Hexagonal CeFe2Mg3 from first principles

CeFe2Mg3 was modelled from CeNi2Al3 (P6/mmm) by replacing Ni by Fe, then replacing Al by Mg.

How was it computed?
Our DFT code relaxed the cell in PBEsol, with our DFT code's soft PAW datasets, plane waves to 420 eV, Gaussian smearing of 0.1 eV. A copy was also relaxed with the machine-learned potential PET-OMat-S and r2SCAN (our DFT code).

Computing times, on virtual CPUs of a shared AMD EPYC server
Method | k-points | One run
PBEsol (our DFT code) | 8×8×4 | 2.1 min on 2 CPUs
r2SCAN (our DFT code) | 8×8×4 | 93 s on 4 CPUs
r2SCAN+SOC (VASP) | 8×8×4 | not given
PET-OMat-S | n/a | under 1 s on 1 CPU
One run is the wall time to compute the 12-atom cell from scratch, at fixed geometry with those k-points, plus any analysis of its bands, orbitals and charges, which differs between methods.

A machine-learned potential finds that this structure, once disturbed, distorts and gains at least 202 meV per atom. The density of states is a broadened average over interpolated bands, and can be 20% or more from the value at the Fermi level itself. Bulk CeFe2Mg3 was computed with one antiparallel order, which can lower its symmetry. At its relaxed geometry under PBEsol, the parallel order ends within 15 meV per magnetic atom, so the true order is left open.

Where are the atoms?
Hexagonal, P6/mmm (No. 191), with a = 5.395 Å, c = 4.550 Å
Mg 3g (0, 1/2, 1/2)
Fe 2c (1/3, 2/3, 0)
Ce 1a (0, 0, 0)

What does the calculation predict?
Formation energy (eV/atom): PET-OMat-S gives 0.274
Spin moment per atom (μB): r2SCAN gives 0.24
Volume per atom (Å³): PET-OMat-S gives 20.04
Density of states within 0.4 eV of E_F (states/eV per atom): r2SCAN gives 1.26

The hybrid HSE06 in our DFT code has no result, as its electronic state failed the program's own checks.

What is known of its stability?
At 0 K, PET-OMat-S finds it unstable, with imaginary vibration at the zone centre (down to 110i cm⁻¹). In PBEsol it is unstable against its elements.